Relaxed structures: La2Cu4Zn3Ga

One point defect at a time was put into La2Cu4Zn3Ga: Zn vacancy (4-fold site); Ga interstitial. The perfect cell has 30 atoms. Its lattice was held, and the atoms relaxed.

La2Cu4Zn3Ga (P-4m2), relaxed in r2SCAN:
{"group": "P-4m2", "cell": {"a": 4.362, "c": 9.544}, "sites": [["Cu", "1a", 0, 0, 0], ["Cu", "1b", 0.5, 0.5, 0], ["Cu", "2g", 0, 0.5, 0.3732], ["Ga", "1d", 0, 0, 0.5], ["La", "2g", 0, 0.5, 0.7547], ["Zn", "1c", 0.5, 0.5, 0.5], ["Zn", "2g", 0, 0.5, 0.1175]]}

La2Cu4Zn3Ga (P-4m2), relaxed in PBEsol:
{"group": "P-4m2", "cell": {"a": 4.328, "c": 9.427}, "sites": [["Cu", "1a", 0, 0, 0], ["Cu", "1b", 0.5, 0.5, 0], ["Cu", "2g", 0, 0.5, 0.3743], ["Ga", "1d", 0, 0, 0.5], ["La", "2g", 0, 0.5, 0.7558], ["Zn", "1c", 0.5, 0.5, 0.5], ["Zn", "2g", 0, 0.5, 0.1193]]}

A neutral Zn vacancy (4-fold site) in La2Cu4Zn3Ga (P-4m2), 30-atom cell, relaxed in r2SCAN:
{"group": "C222", "cell": {"a": 6.169, "b": 18.506, "c": 9.544}, "sites": [["Cu", "2a", 0, 0, 0], ["Cu", "2b", 0, 0.5, 0], ["Cu", "4g", 0, 0.1576, 0], ["Cu", "4g", 0, 0.3409, 0], ["Cu", "4k", 0.25, 0.25, 0.3607], ["Cu", "8l", 0.2498, 0.0858, 0.6142], ["Ga", "2d", 0, 0, 0.5], ["Ga", "4h", 0, 0.3272, 0.5], ["La", "4k", 0.25, 0.25, 0.7641], ["La", "8l", 0.245, 0.4173, 0.2572], ["Zn", "4h", 0, 0.1748, 0.5], ["Zn", "4k", 0.25, 0.25, 0.1062], ["Zn", "8l", 0.2499, 0.4207, 0.8716]]}

A neutral Zn vacancy (4-fold site) in La2Cu4Zn3Ga (P-4m2), 30-atom cell, relaxed in PBEsol:
{"group": "C222", "cell": {"a": 6.12, "b": 18.361, "c": 9.427}, "sites": [["Cu", "2a", 0, 0, 0], ["Cu", "2b", 0, 0.5, 0], ["Cu", "4g", 0, 0.1581, 0], ["Cu", "4g", 0, 0.3407, 0], ["Cu", "4k", 0.25, 0.25, 0.3628], ["Cu", "8l", 0.2406, 0.417, 0.6108], ["Ga", "2d", 0, 0, 0.5], ["Ga", "4h", 0, 0.327, 0.5], ["La", "4k", 0.25, 0.25, 0.7635], ["La", "8l", 0.2458, 0.417, 0.2538], ["Zn", "4h", 0, 0.1716, 0.5], ["Zn", "4k", 0.25, 0.25, 0.1074], ["Zn", "8l", 0.25, 0.0797, 0.8687]]}

A neutral Ga interstitial in La2Cu4Zn3Ga (P-4m2), 30-atom cell, relaxed in r2SCAN:
31
Lattice="-4.362 -4.362 0 0 0 -9.5442 8.724 -4.362 0" pbc="T T T"
Cu 2.056 -6.33 -9.536
Cu 2.18 -1.94 -9.492
Zn 2.102 -4.168 -8.477
Zn 6.454 -4.19 -8.541
Zn -2.253 -4.19 -8.429
La 4.281 -6.523 -7.269
La -0.029 -2.182 -7.217
La 4.285 -2.149 -7.202
Cu 6.475 -4.361 -6.166
Cu -2.272 -4.293 -6.011
Cu 2.116 -4.345 -6.003
Zn 2.093 -6.653 -4.904
Zn 6.441 -6.432 -4.9
Ga 4.325 -4.401 -4.868
Ga 8.612 -4.316 -4.894
Ga -0.107 -4.432 -4.848
Zn 2.171 -2.13 -4.835
Cu 4.279 -6.564 -3.614
Cu 4.299 -2.29 -3.601
Ga -0.036 -2.174 -3.521
La 2.073 -4.787 -2.487
La 6.46 -4.393 -2.376
La -2.309 -3.985 -2.412
Cu 2.195 -2.209 -2.328
Zn 4.243 -6.681 -1.09
Zn 4.284 -2.391 -1.11
Zn 0.032 -2.337 -1.005
Cu 6.507 -6.371 -0.014
Cu -0.098 -4.577 -0.02
Cu 4.256 -4.556 -0.018
Cu -0.058 -0.148 -0.007

A neutral Ga interstitial in La2Cu4Zn3Ga (P-4m2), 30-atom cell, relaxed in PBEsol:
31
Lattice="-4.3277 -4.3277 0 0 0 -9.4275 8.6554 -4.3277 0" pbc="T T T"
Cu 2.008 -6.608 -9.423
Cu 4.443 -4.381 -9.413
Cu 2.199 -2.007 -9.41
Zn 2.154 -4.3 -8.482
Zn -2.325 -4.16 -8.419
Zn 6.444 -4.268 -8.085
La 4.26 -6.455 -7.173
La -0.022 -2.194 -7.201
La 4.252 -2.131 -7.155
Cu 2.064 -4.289 -6.05
Cu -2.223 -4.322 -6.032
Cu 6.394 -4.322 -5.778
Zn 2.124 -2.145 -4.859
Ga 4.319 -8.595 -4.825
Zn 6.401 -6.531 -4.826
Zn 2.098 -6.438 -4.83
Ga -0.093 -4.366 -4.81
Ga 4.147 -4.345 -4.775
Cu 4.268 -2.201 -3.632
Cu 4.252 -6.486 -3.547
Ga -0.061 -2.139 -3.497
La 6.418 -4.339 -2.44
Cu 2.164 -2.188 -2.422
La 2.046 -4.749 -2.281
La -2.291 -3.95 -2.25
Zn 4.232 -2.336 -1.202
Zn 4.231 -6.526 -1.053
Zn 0.043 -2.251 -1.014
Cu 6.473 -6.235 -0.022
Cu -0.12 -4.509 -0.028
Cu 8.418 -4.391 -0.014
